Computed properties of Cr2RhPt (Cmmm)

Cr2RhPt was modelled from V2RhPt (Cmmm) by replacing V by Cr.

Method
We optimised the atoms and lattice with plane-wave r2SCAN in VASP, keeping the symmetry. We then ran PBEsol+SOC (VASP) on the result. For comparison we relaxed it with PBEsol (GPAW) and the machine-learned potential MACE-MPA-0.

Computing times, on virtual CPUs of a shared Intel Xeon server
Method | k-points | One run
r2SCAN (VASP) | 8×8×13 | not given
PBEsol (GPAW) | 8×8×13 | 1.8 min on 2 CPUs
PBEsol+SOC (VASP) | 8×8×13 | not given
TPSS (VASP) | 8×8×13 | not given
TM (VASP) | 8×8×13 | not given
MACE-MPA-0 | n/a | under 1 s on 1 CPU
PBEsol+DMFT (w2dynamics) | 18×10×10 | not given
One run is the wall time to compute the 4-atom cell from scratch, at fixed geometry with those k-points, plus any analysis of its bands, orbitals and charges, which differs between methods. DMFT's k-points and times are for primitive cells, which can have fewer atoms, and one run covers its bands and all the iterations of its loop.

The properties listed below are for a state without spin. A further run found that under PBEsol a magnetic state lies lower, so the missing moment comes from the set-up and isn't that functional's prediction. Bulk Cr2RhPt was computed without spin, since parallel spins gain little or nothing in it. At its relaxed geometry under PBEsol, an antiparallel start keeps its moments and ends about 80 meV per magnetic atom lower, so the moment, gap and stability given are not the ground state's. The Fermi velocity is from interpolated bands, which at times puts it 10 to 20% too low. The density of states is a broadened average over interpolated bands, and can be 20% or more from the value at the Fermi level itself.

Structure
{"space_group": "Cmmm (No. 65)", "abc_angstrom": [5.247, 7.53, 2.622], "angles": [90, 90, 90], "sites": [["Cr", "4e", 0.25, 0.25, 0], ["Rh", "2c", 0, 0.5, 0.5], ["Pt", "2d", 0, 0, 0.5]]}

Stability
At 0 K, MACE-MPA-0 finds a vibration that is very soft or unstable.

Properties
Volume per atom (Å³): r2SCAN gives 12.95, PBEsol gives 12.81, MACE-MPA-0 gives 13.80
Bulk modulus (GPa): r2SCAN gives 291, PBEsol gives 292, MACE-MPA-0 gives 174
Density of states at E_F (states/eV per atom): r2SCAN gives 1.09, PBEsol gives 1.20, PBEsol+SOC gives 1.22
Shear modulus (GPa): r2SCAN gives 167, PBEsol gives 174, MACE-MPA-0 gives 124
Debye temperature from elasticity (K): r2SCAN gives 508, PBEsol gives 517, MACE-MPA-0 gives 440
Mean Fermi velocity (10⁵ m/s): r2SCAN gives 3.1, PBEsol gives 2.9

It has no band gap in r2SCAN, and the states at the Fermi level are mainly Cr d. Dynamical mean-field theory (PBEsol+DMFT in w2dynamics; U = 4.5 eV and J = 0.7 eV on Cr d; U = 4.5 eV and J = 0.67 eV on Rh d) describes the paramagnet at 600 K. Such results depend on U and J. The paramagnet is a metal whose quasiparticles are damped, so its mass enhancement is rough. It has a mass enhancement of 2.1 and unscreened d moments of up to 1.1 μB.